Li3Zn2Bi2 (C2/m)

Li3Zn2Bi2 was derived from Li3In2Bi2 (C2/m; itself made from Ni3Sn4 by substitution) by replacing In by Zn.

Method
We optimised the atoms and lattice with plane-wave PBEsol in GPAW, keeping the symmetry. For comparison we relaxed it with the machine-learned potential PET-MAD-S 1.6.

Computing times, on virtual CPUs of a shared server
Method | k-points | One run
PBEsol (GPAW) | 9×9×7 | 2.4 min on 6 CPUs
PET-MAD-S 1.6 | n/a | under 1 s on 1 CPU
One run is the wall time to compute the 7-atom cell from scratch, at fixed geometry with those k-points, plus any analysis of its bands, orbitals and charges, which differs between methods.

An atom moved by 2.3 Å as the cell relaxed, so its bonds may not be those that it was built with. The cell's proportions changed by 74% as it relaxed. The density of states is a broadened average over interpolated bands, and can be 20% or more from the value at the Fermi level itself.

Structure
The crystal is monoclinic (C2/m). Its primitive cell in extended XYZ format, in Å:
7
Lattice="4.8258 -2.2115 0.2065 4.8258 2.2115 0.2065 -1.1469 0 6.4185" pbc="T T T"
Li 0 0 0
Li 5.052 0 4.672
Li 3.453 0 2.16
Zn 7.911 0 4.015
Zn 0.594 0 2.816
Bi 6.366 0 1.53
Bi 2.139 0 5.301

Stability
At 0 K, PET-MAD-S 1.6 finds it unstable, with imaginary vibration in a supercell of 56 atoms (down to 29i cm⁻¹).

Properties
Property | Method and value
Formation energy (eV/atom) | PBEsol gives −0.295, PET-MAD-S 1.6 gives −0.334
Volume per atom (Å³) | PBEsol gives 19.72, PET-MAD-S 1.6 gives 20.28
Bulk modulus (GPa) | PET-MAD-S 1.6 gives 33
Density of states at E_F (states/eV per atom) | PBEsol gives 0.25

It has no band gap in PBEsol, and the states at the Fermi level are mainly Bi p and Zn p. Local-orbital vdW-DF in the program SIESTA disagrees on the volume per atom, giving 22.09 Å³.